Relaxed structures: SnSi3O8

In SnSi3O8, every Sn atom was replaced by Ti or Zr. Each began in the structure of SnSi3O8, and the atoms and the lattice relaxed within its symmetry.

TiSi3O8 (Immm), held on the lattice of SnSi3O8, relaxed in r2SCAN (VASP):
{"group": "Immm", "cell": {"a": 5.646, "b": 6.036, "c": 6.252}, "sites": [["O", "4i", 0, 0, 0.3149], ["O", "4j", 0, 0.5, 0.1865], ["O", "8n", 0.2303, 0.301, 0.5], ["Si", "2b", 0, 0.5, 0.5], ["Si", "4f", 0.246, 0, 0.5], ["Ti", "2a", 0, 0, 0]]}

TiSi3O8 (Immm), held on the lattice of SnSi3O8, relaxed in PBEsol (VASP):
{"group": "Immm", "cell": {"a": 5.661, "b": 6.058, "c": 6.256}, "sites": [["O", "4i", 0, 0, 0.3144], ["O", "4j", 0, 0.5, 0.187], ["O", "8n", 0.2313, 0.3014, 0.5], ["Si", "2b", 0, 0.5, 0.5], ["Si", "4f", 0.2461, 0, 0.5], ["Ti", "2a", 0, 0, 0]]}
